Relaxed structures: NbMo2SSe5

One point defect at a time was put into a sheet of NbMo2SSe5: Nb-on-Mo antisite (next to 6 Se); Se vacancy (site 1 of 5); S-on-Se antisite (site 2 of 5). The perfect cell has 27 atoms. Its lattice was held, and the atoms relaxed.

A sheet of NbMo2SSe5, relaxed in r2SCAN:
27
Lattice="7.6215 6.6109 0 -9.5317 3.3074 0 0 0 16.4187" pbc="T T F"
Se -4.408 2.58 6.518
Se -5.045 5.886 6.518
Se 3.85 5.885 6.518
Se -1.271 1.47 6.604
Se -7.663 3.667 6.625
Se 1.232 3.666 6.625
Se -1.908 4.776 6.604
Se 0.595 6.972 6.625
Se -2.544 8.082 6.604
Mo -2.546 2.939 8.225
Nb -5.66 4.053 8.244
Nb 3.235 4.052 8.244
Mo -3.182 6.245 8.225
Mo 5.713 6.243 8.225
Nb 2.599 7.358 8.244
Mo 0.595 1.829 8.265
Mo -0.042 5.135 8.265
Mo -0.678 8.441 8.265
S -4.405 2.58 9.718
S -5.041 5.887 9.718
S 3.854 5.885 9.718
Se -1.313 1.462 9.882
Se -7.649 3.67 9.895
Se 1.246 3.669 9.895
Se -1.95 4.768 9.882
Se 0.609 6.975 9.895
Se -2.586 8.074 9.882

A sheet of NbMo2SSe5, relaxed in PBEsol:
27
Lattice="7.4988 6.5078 0 -9.3795 3.2572 0 0 0 16.4187" pbc="T T F"
Se -4.337 2.54 6.512
Se -4.964 5.796 6.512
Se 3.789 5.793 6.512
Se -1.25 1.447 6.589
Se -7.542 3.611 6.61
Se 1.21 3.609 6.61
Se -1.877 4.702 6.589
Se 0.583 6.864 6.61
Se -2.504 7.957 6.589
Mo -2.502 2.894 8.226
Nb -5.576 3.99 8.246
Nb 3.176 3.987 8.246
Mo -3.128 6.149 8.226
Mo 5.624 6.147 8.226
Nb 2.549 7.243 8.246
Mo 0.587 1.801 8.263
Mo -0.04 5.056 8.263
Mo -0.667 8.311 8.263
S -4.332 2.541 9.729
S -4.959 5.796 9.729
S 3.793 5.794 9.729
Se -1.29 1.439 9.895
Se -7.529 3.614 9.907
Se 1.223 3.611 9.907
Se -1.917 4.694 9.895
Se 0.597 6.866 9.907
Se -2.544 7.949 9.895

A neutral Nb-on-Mo antisite (next to 6 Se) in a sheet of NbMo2SSe5, 27-atom cell, relaxed in r2SCAN:
27
Lattice="7.6215 6.6109 0 -9.5317 3.3074 0 0 0 16.4187" pbc="T T F"
Se -1.314 1.461 6.548
Se -4.4 2.576 6.504
Se -5.053 5.884 6.53
Se 3.856 5.891 6.504
Se -7.635 3.652 6.622
Se 1.252 3.691 6.622
Se -1.906 4.779 6.596
Se 0.592 6.971 6.62
Se -2.542 8.079 6.596
Mo -2.544 2.946 8.222
Nb -5.634 4.015 8.246
Nb 3.244 4.097 8.246
Mo -3.179 6.245 8.226
Mo 5.717 6.237 8.222
Nb 2.611 7.36 8.233
Nb 0.51 1.813 8.277
Mo -0.05 5.155 8.263
Mo -0.679 8.419 8.263
S -4.389 2.568 9.73
S -5.053 5.884 9.715
S 3.863 5.903 9.73
Se -1.372 1.45 9.938
Se -7.613 3.655 9.904
Se 1.274 3.696 9.904
Se -1.948 4.768 9.887
Se 0.612 6.975 9.89
Se -2.585 8.074 9.887

A neutral Nb-on-Mo antisite (next to 6 Se) in a sheet of NbMo2SSe5, 27-atom cell, relaxed in PBEsol:
27
Lattice="7.4988 6.5078 0 -9.3795 3.2572 0 0 0 16.4187" pbc="T T F"
Se -1.293 1.439 6.532
Se -4.328 2.538 6.494
Se -4.967 5.795 6.529
Se 3.796 5.799 6.494
Se -7.518 3.592 6.612
Se 1.226 3.635 6.612
Se -1.877 4.702 6.579
Se 0.584 6.864 6.602
Se -2.504 7.958 6.579
Mo -2.498 2.902 8.223
Mo 5.63 6.141 8.223
Mo -3.119 6.151 8.225
Nb 2.558 7.244 8.23
Nb 0.502 1.785 8.277
Nb -5.546 3.948 8.25
Nb 3.189 4.037 8.25
Mo -0.052 5.074 8.261
Mo -0.672 8.29 8.261
S -4.316 2.523 9.745
S -4.967 5.795 9.719
S 3.802 5.817 9.745
Se -7.498 3.594 9.912
Se 1.245 3.641 9.912
Se -1.916 4.691 9.902
Se 0.609 6.869 9.903
Se -2.545 7.953 9.902
Se -1.352 1.428 9.953

A neutral Se vacancy (site 1 of 5) in a sheet of NbMo2SSe5, 27-atom cell, relaxed in r2SCAN:
26
Lattice="7.6215 6.6109 0 -9.5317 3.3074 0 0 0 16.4187" pbc="T T F"
Se -4.416 2.629 6.505
Se 3.861 5.836 6.505
Se 1.251 3.649 6.601
Se -7.652 3.69 6.601
Se -1.927 4.79 6.607
Se 0.603 6.974 6.611
Se -2.557 8.061 6.607
Se -1.281 1.468 6.673
Mo -0.024 5.112 8.247
Nb 2.597 7.358 8.204
Mo -0.671 8.47 8.247
Mo 0.653 1.84 8.284
Mo -2.582 2.994 8.255
Nb -5.728 3.9 8.285
Nb 3.116 4.168 8.285
Mo 5.7 6.178 8.255
Mo -3.056 6.269 8.287
S -5.065 5.882 9.335
S -4.43 2.539 9.781
S 3.815 5.914 9.781
Se -1.312 1.462 9.86
Se -1.891 4.781 9.933
Se 0.634 6.98 9.863
Se -2.527 8.083 9.933
Se -7.655 3.64 9.95
Se 1.229 3.694 9.95

A neutral Se vacancy (site 1 of 5) in a sheet of NbMo2SSe5, 27-atom cell, relaxed in PBEsol:
26
Lattice="7.4988 6.5078 0 -9.3795 3.2572 0 0 0 16.4187" pbc="T T F"
Se -4.343 2.585 6.494
Se 3.8 5.75 6.494
Se -7.527 3.633 6.593
Se 1.233 3.594 6.593
Se -1.901 4.717 6.591
Se 0.587 6.865 6.588
Se -2.521 7.934 6.591
Se -1.258 1.446 6.658
Mo -0.027 5.037 8.243
Nb 2.547 7.242 8.198
Mo -0.662 8.333 8.243
Mo 0.64 1.811 8.284
Mo -2.538 2.944 8.253
Nb -5.622 3.853 8.289
Nb 3.083 4.098 8.289
Mo 5.609 6.086 8.253
Mo -3.025 6.169 8.288
S -4.986 5.791 9.403
S -4.356 2.493 9.79
S 3.754 5.83 9.79
Se -1.291 1.439 9.873
Se -1.86 4.704 9.937
Se 0.62 6.871 9.872
Se -2.488 7.962 9.937
Se -7.534 3.581 9.952
Se 1.207 3.64 9.952

A neutral S-on-Se antisite (site 2 of 5) in a sheet of NbMo2SSe5, 27-atom cell, relaxed in r2SCAN:
27
Lattice="7.6215 6.6109 0 -9.5317 3.3074 0 0 0 16.4187" pbc="T T F"
Se -4.393 2.593 6.509
Se -5.026 5.879 6.509
Se 3.852 5.885 6.507
Se -1.275 1.485 6.6
Se -7.665 3.667 6.61
Se 1.218 3.675 6.619
Se 0.585 6.958 6.619
Se -2.542 8.066 6.6
S -1.913 4.775 6.777
Mo -2.539 2.963 8.231
Nb 3.241 4.043 8.228
Nb -5.666 4.052 8.23
Mo -3.167 6.224 8.231
Mo 5.713 6.243 8.213
Nb 2.6 7.368 8.228
Mo 0.597 1.83 8.254
Mo -0.074 5.129 8.266
Mo -0.676 8.441 8.254
S -4.405 2.584 9.711
S -5.04 5.883 9.711
S 3.851 5.885 9.698
Se -1.311 1.461 9.872
Se -7.649 3.67 9.886
Se 1.246 3.671 9.882
Se -1.953 4.767 9.927
Se 0.61 6.972 9.882
Se -2.585 8.075 9.872

A neutral S-on-Se antisite (site 2 of 5) in a sheet of NbMo2SSe5, 27-atom cell, relaxed in PBEsol:
27
Lattice="7.4988 6.5078 0 -9.3795 3.2572 0 0 0 16.4187" pbc="T T F"
Se -4.322 2.553 6.502
Se -4.946 5.79 6.502
Se 3.791 5.794 6.502
Se -1.255 1.461 6.586
Se -7.544 3.611 6.597
Se 1.197 3.617 6.605
Se 0.574 6.851 6.605
Se -2.503 7.942 6.586
S -1.881 4.701 6.764
Mo -2.496 2.917 8.23
Nb -5.582 3.989 8.232
Nb 3.182 3.978 8.231
Mo -3.115 6.129 8.23
Mo 5.625 6.147 8.214
Nb 2.551 7.253 8.231
Mo 0.588 1.802 8.254
Mo -0.068 5.05 8.263
Mo -0.665 8.31 8.254
S -4.334 2.546 9.722
S -4.959 5.792 9.722
S 3.79 5.794 9.708
Se -1.289 1.439 9.885
Se -7.528 3.614 9.898
Se 1.224 3.613 9.894
Se -1.919 4.694 9.934
Se 0.598 6.865 9.894
Se -2.543 7.95 9.885
